Relaxed structures from a DFT study of N on O's site in SnO2 (P42/mnm); neutral

They can include metastable forms, forms that only their symmetry keeps from distorting, and reference structures, such as a clean host or a free molecule. Many lattices were held, and may come from another functional.

A supercell with the defect (1 N, 47 O and 24 Sn atoms, net moment 1 μB), relaxed in r2SCAN:
72
Lattice="9.5296 0 0 0 9.5296 0 0 0 9.6208" pbc="T T T"
N 1.442 1.442 0
O 6.222 1.459 0
O 3.33 3.329 0
O 8.086 3.296 0
Sn 4.772 4.771 0
Sn 9.525 4.775 0
O 1.459 6.222 0
O 6.222 6.222 0
O 3.297 8.085 0
O 8.054 8.054 0
Sn 4.776 9.525 0
Sn 9.49 9.489 0
O 3.847 0.924 1.6
O 8.579 0.907 1.612
Sn 2.401 2.402 1.619
Sn 7.146 2.382 1.606
O 0.924 3.848 1.6
O 5.699 3.847 1.607
O 3.847 5.699 1.607
O 8.599 5.69 1.606
Sn 2.382 7.145 1.606
Sn 7.14 7.14 1.611
O 0.908 8.579 1.612
O 5.69 8.599 1.606
Sn 0.002 0.002 3.208
O 1.458 1.459 3.216
O 6.214 1.462 3.209
O 3.313 3.313 3.216
O 8.075 3.304 3.208
Sn 4.769 4.769 3.209
Sn 9.528 4.764 3.209
O 1.462 6.214 3.209
O 6.222 6.222 3.214
O 3.305 8.075 3.208
O 8.071 8.071 3.207
Sn 4.764 9.529 3.208
O 3.84 0.926 4.81
O 8.6 0.921 4.81
Sn 2.377 2.377 4.81
Sn 7.146 2.38 4.81
O 0.926 3.84 4.811
O 5.694 3.842 4.81
O 3.842 5.693 4.81
O 8.604 5.69 4.811
Sn 2.381 7.146 4.81
Sn 7.152 7.152 4.81
O 0.922 8.6 4.81
O 5.69 8.604 4.81
Sn 0.002 0.002 6.413
O 1.459 1.458 6.405
O 6.214 1.462 6.412
O 3.313 3.312 6.405
O 8.075 3.304 6.413
Sn -0.001 4.764 6.413
Sn 4.769 4.769 6.412
O 1.462 6.214 6.412
O 6.222 6.222 6.407
O 3.305 8.075 6.413
O 8.071 8.071 6.414
Sn 4.765 9.528 6.412
O 3.848 0.924 8.021
O 8.58 0.908 8.009
Sn 2.402 2.401 8.002
Sn 7.146 2.382 8.015
O 0.924 3.847 8.021
O 5.699 3.847 8.014
O 3.847 5.699 8.014
O 8.599 5.69 8.015
Sn 2.382 7.146 8.015
Sn 7.14 7.14 8.009
O 0.908 8.579 8.009
O 5.69 8.599 8.015

A supercell with the defect (1 N, 127 O and 64 Sn atoms, net moment 1 μB), relaxed in r2SCAN:
192
Lattice="-9.5296 -9.5296 0 9.5296 -9.5296 0 0 -9.5296 12.8278" pbc="T T T"
O -1.444 -15.763 0
Sn -0.004 -14.283 0
O -3.307 -12.837 0
O 1.458 -12.833 0
O -6.234 -10.973 0
O -1.458 -10.986 0
O 3.308 -10.986 0
Sn -4.754 -9.533 0
Sn 0 -9.53 0
Sn 4.764 -9.53 0
N -8.087 -8.087 0
O -3.303 -8.072 0
O 1.458 -8.073 0
O 6.219 -8.071 0
O -6.201 -6.201 0
O -1.458 -6.221 0
O 3.308 -6.221 0
Sn -4.758 -4.758 0
Sn -0.001 -4.765 0
Sn 4.765 -4.765 0
O -3.307 -3.308 0
O 1.459 -3.311 0
O -1.476 -1.475 0
Sn -0.04 -0.04 0
O -0.949 -18.151 1.613
Sn -2.385 -16.679 1.605
Sn 2.401 -16.658 1.621
O -3.837 -15.218 1.602
O 0.924 -15.211 1.601
O -5.687 -13.366 1.602
O -0.928 -13.368 1.605
O 3.845 -13.363 1.609
Sn -7.149 -11.914 1.605
Sn -2.382 -11.912 1.604
Sn 2.384 -11.911 1.605
Sn 7.14 -11.919 1.612
O -8.622 -10.479 1.613
O -3.839 -10.459 1.605
O 0.925 -10.455 1.603
O 5.689 -10.457 1.605
O -5.681 -8.605 1.601
O -0.925 -8.604 1.603
O 3.84 -8.605 1.603
Sn -2.381 -7.145 1.605
Sn 2.382 -7.147 1.602
O -3.834 -5.685 1.609
O 0.924 -5.691 1.603
O -0.926 -3.84 1.605
Sn 0.002 -19.057 3.21
O -3.315 -17.597 3.21
O 1.46 -17.6 3.223
O -1.456 -15.753 3.207
O 3.312 -15.747 3.219
Sn -4.764 -14.294 3.207
Sn -0.001 -14.294 3.208
Sn 4.768 -14.291 3.21
O -8.067 -12.845 3.21
O -3.307 -12.838 3.206
O 1.457 -12.838 3.207
O 6.222 -12.838 3.215
O -6.224 -10.985 3.207
O -1.458 -10.986 3.206
O 3.306 -10.985 3.209
O 8.07 -10.988 3.21
Sn -4.764 -9.531 3.208
Sn 0 -9.53 3.206
Sn 4.764 -9.529 3.208
O -3.308 -8.073 3.207
O 1.458 -8.073 3.205
O -1.456 -6.223 3.209
O 3.308 -6.221 3.204
Sn 0.001 -4.766 3.208
O 0.923 -19.987 4.814
O -0.927 -18.135 4.814
O 3.842 -18.133 4.812
Sn -2.383 -16.677 4.811
Sn 2.38 -16.68 4.82
O -3.839 -15.219 4.81
O 0.926 -15.218 4.812
O 5.691 -15.22 4.813
O -5.688 -13.368 4.81
O -0.926 -13.369 4.81
O 3.84 -13.368 4.813
O 8.605 -13.369 4.811
Sn -7.148 -11.912 4.811
Sn -2.383 -11.913 4.809
Sn 2.382 -11.912 4.811
Sn 7.15 -11.909 4.814
O -3.84 -10.456 4.81
O 0.924 -10.456 4.809
O 5.689 -10.455 4.811
O -0.926 -8.605 4.809
O 3.839 -8.604 4.81
Sn -2.383 -7.148 4.811
Sn 2.383 -7.147 4.807
O 0.925 -5.692 4.811
O -1.457 -20.516 6.418
Sn 0 -19.06 6.416
O -3.308 -17.602 6.414
O 1.456 -17.604 6.421
O -6.222 -15.751 6.41
O -1.457 -15.752 6.414
O 3.307 -15.751 6.418
Sn -4.764 -14.294 6.413
Sn 0 -14.295 6.414
Sn 4.765 -14.294 6.415
O -8.072 -12.838 6.414
O -3.306 -12.837 6.413
O 1.458 -12.838 6.413
O 6.223 -12.837 6.415
O -6.223 -10.986 6.414
O -1.457 -10.986 6.41
O 3.307 -10.986 6.414
Sn -4.765 -9.53 6.414
Sn -0.001 -9.53 6.412
Sn 4.764 -9.53 6.413
O -3.308 -8.073 6.413
O 1.456 -8.074 6.406
O -1.457 -6.222 6.414
Sn 0 -4.765 6.413
O -0.926 -22.899 8.017
Sn -2.383 -21.442 8.019
Sn 2.382 -21.442 8.017
O -3.84 -19.986 8.017
O 0.924 -19.986 8.019
O -5.688 -18.133 8.016
O -0.926 -18.134 8.019
O 3.839 -18.134 8.017
Sn -7.15 -16.68 8.008
Sn -2.383 -16.677 8.017
Sn 2.383 -16.676 8.021
Sn 7.147 -16.677 8.017
O -8.604 -15.218 8.016
O -3.839 -15.219 8.015
O 0.925 -15.221 8.017
O 5.691 -15.219 8.018
O -5.689 -13.368 8.015
O -0.924 -13.369 8.017
O 3.841 -13.368 8.018
Sn -2.38 -11.909 8.013
Sn 2.382 -11.912 8.017
O -3.84 -10.455 8.017
O 0.923 -10.457 8.014
O -0.927 -8.606 8.014
Sn -0.002 -23.823 9.619
O -3.307 -22.367 9.621
O 1.457 -22.367 9.621
O -1.458 -20.516 9.621
O 3.306 -20.514 9.619
Sn -4.764 -19.061 9.619
Sn 0 -19.059 9.622
Sn 4.764 -19.059 9.62
O -8.07 -17.599 9.605
O -3.308 -17.602 9.621
O 1.458 -17.602 9.623
O 6.215 -17.597 9.618
O -1.456 -15.752 9.619
O 3.308 -15.75 9.623
O 8.073 -15.753 9.621
O -6.218 -15.747 9.608
Sn -4.761 -14.291 9.617
Sn 0.001 -14.295 9.62
Sn 4.765 -14.294 9.621
O -3.307 -12.838 9.613
O 1.463 -12.845 9.618
O -1.459 -10.988 9.618
O 3.305 -10.985 9.621
Sn 0.002 -9.527 9.618
O 0.924 -24.741 11.227
O -0.928 -22.897 11.223
O 3.845 -22.892 11.219
Sn -2.383 -21.442 11.224
Sn 2.384 -21.44 11.223
O -3.839 -19.988 11.223
O 0.925 -19.985 11.225
O 5.689 -19.986 11.223
O 8.581 -18.151 11.215
O -5.681 -18.134 11.227
O -0.925 -18.133 11.225
O 3.84 -18.134 11.225
Sn -7.128 -16.658 11.206
Sn -2.381 -16.675 11.223
Sn 2.382 -16.677 11.225
Sn 7.145 -16.679 11.223
O -3.834 -15.215 11.219
O 0.924 -15.221 11.225
O 5.692 -15.218 11.226
O -0.926 -13.37 11.223
O 3.842 -13.366 11.225
Sn -2.389 -11.919 11.216
Sn 2.38 -11.914 11.223
O 0.908 -10.479 11.215

A supercell with the defect (1 N, 47 O and 24 Sn atoms, net moment 1 μB), relaxed in HSE06:
72
Lattice="9.5124 0 0 0 9.5124 0 0 0 9.5805" pbc="T T T"
N 1.44 1.44 0
O 6.212 1.457 0
O 3.322 3.322 0
O 8.069 3.29 0
Sn 4.762 4.762 0
Sn 9.508 4.767 0
O 1.458 6.212 0
O 6.211 6.211 0
O 8.038 8.038 0
O 3.29 8.069 0
Sn 4.767 9.508 0
Sn 9.471 9.471 0
O 3.841 0.921 1.593
O 8.566 0.906 1.605
Sn 2.397 2.398 1.613
Sn 7.133 2.378 1.599
O 0.921 3.842 1.594
O 5.687 3.84 1.601
O 3.84 5.687 1.6
O 8.585 5.679 1.599
Sn 2.378 7.133 1.599
Sn 7.126 7.127 1.605
O 0.906 8.566 1.605
O 5.679 8.585 1.599
Sn 0.002 0.002 3.194
Sn 4.756 -0.001 3.195
O 1.457 1.457 3.202
O 6.204 1.46 3.195
O 3.306 3.306 3.202
O 8.06 3.298 3.195
Sn -0.001 4.756 3.195
Sn 4.761 4.761 3.196
O 1.46 6.205 3.195
O 6.212 6.212 3.2
O 3.298 8.06 3.195
O 8.055 8.055 3.193
O 3.834 0.923 4.79
O 8.585 0.919 4.79
Sn 2.372 2.372 4.79
Sn 7.134 2.376 4.79
O 0.923 3.834 4.79
O 5.682 3.836 4.79
O 3.836 5.682 4.79
O 8.59 5.679 4.79
Sn 2.377 7.133 4.79
Sn 7.14 7.14 4.79
O 0.919 8.585 4.79
O 5.679 8.59 4.79
Sn 0.002 0.002 6.387
Sn 4.756 -0.001 6.386
O 1.457 1.457 6.378
O 6.205 1.46 6.385
O 3.306 3.306 6.378
O 8.06 3.298 6.386
Sn -0.001 4.756 6.386
Sn 4.761 4.761 6.385
O 1.46 6.204 6.385
O 6.212 6.212 6.38
O 3.298 8.06 6.386
O 8.055 8.055 6.387
O 3.842 0.921 7.987
O 8.566 0.906 7.975
Sn 2.398 2.397 7.968
Sn 7.133 2.378 7.981
O 0.921 3.841 7.987
O 5.687 3.84 7.98
O 3.84 5.687 7.98
O 8.585 5.679 7.982
Sn 2.378 7.133 7.981
Sn 7.127 7.126 7.976
O 0.906 8.566 7.976
O 5.679 8.585 7.982

A supercell with the defect (1 N, 47 O and 24 Sn atoms, net moment 1 μB), relaxed in PBEsol:
72
Lattice="9.5435 0 0 0 9.5435 0 0 0 9.6478" pbc="T T T"
N 1.446 1.446 0
O 6.234 1.463 0
O 3.332 3.332 0
O 8.094 3.301 0
Sn 4.778 4.778 0
Sn 9.538 4.783 0
O 1.463 6.234 0
O 6.233 6.233 0
O 3.301 8.094 0
O 8.067 8.067 0
Sn 4.783 9.538 0
Sn 9.508 9.508 0
O 3.855 0.923 1.604
O 8.595 0.909 1.617
Sn 2.399 2.4 1.62
Sn 7.156 2.386 1.61
O 0.923 3.857 1.605
O 5.706 3.855 1.611
O 3.855 5.706 1.611
O 8.613 5.698 1.61
Sn 2.386 7.156 1.61
Sn 7.151 7.151 1.616
O 0.91 8.596 1.617
O 5.697 8.613 1.61
Sn 0.002 0.002 3.218
O 1.461 1.462 3.226
O 6.224 1.466 3.217
O 3.314 3.314 3.222
O 8.084 3.308 3.218
Sn 4.775 4.775 3.218
Sn 9.542 4.772 3.218
O 1.466 6.225 3.217
O 6.233 6.233 3.223
O 3.308 8.085 3.217
O 8.081 8.081 3.216
Sn 4.771 9.542 3.217
O 3.848 0.926 4.824
O 8.613 0.92 4.824
Sn 2.381 2.381 4.824
Sn 7.156 2.384 4.824
O 0.926 3.848 4.824
O 5.698 3.848 4.824
O 3.848 5.698 4.824
O 8.618 5.697 4.824
Sn 2.384 7.156 4.824
Sn 7.162 7.162 4.824
O 0.92 8.613 4.824
O 5.697 8.618 4.824
Sn 0.002 0.002 6.43
O 1.462 1.461 6.422
O 6.225 1.466 6.431
O 3.314 3.314 6.426
O 8.085 3.308 6.43
Sn 4.775 4.775 6.43
Sn 9.542 4.771 6.431
O 1.466 6.224 6.431
O 6.233 6.233 6.425
O 3.308 8.084 6.43
O 8.081 8.081 6.432
Sn 4.772 9.542 6.43
O 3.857 0.923 8.043
O 8.596 0.91 8.031
Sn 2.4 2.399 8.028
Sn 7.156 2.386 8.038
O 0.923 3.855 8.044
O 5.706 3.855 8.037
O 3.855 5.706 8.036
O 8.613 5.697 8.037
Sn 2.386 7.156 8.038
Sn 7.151 7.151 8.032
O 0.909 8.595 8.031
O 5.698 8.613 8.038
